Relaxed structures: Ba2OsN2

In Ba2OsN2, every N atom was replaced by P or As. Each began in the structure of Ba2OsN2, and the atoms and the lattice relaxed within its symmetry.

Ba2OsN2 (I4/mmm), relaxed in PBEsol (VASP):
{"group": "I4/mmm", "cell": {"a": 4.141, "c": 12.836}, "sites": [["Ba", "4e", 0, 0, 0.363], ["N", "4e", 0, 0, 0.1419], ["Os", "2a", 0, 0, 0]]}

Ba2OsN2 (I4/mmm), relaxed in TM (VASP):
{"group": "I4/mmm", "cell": {"a": 4.152, "c": 12.962}, "sites": [["Ba", "4e", 0, 0, 0.3632], ["N", "4e", 0, 0, 0.1412], ["Os", "2a", 0, 0, 0]]}
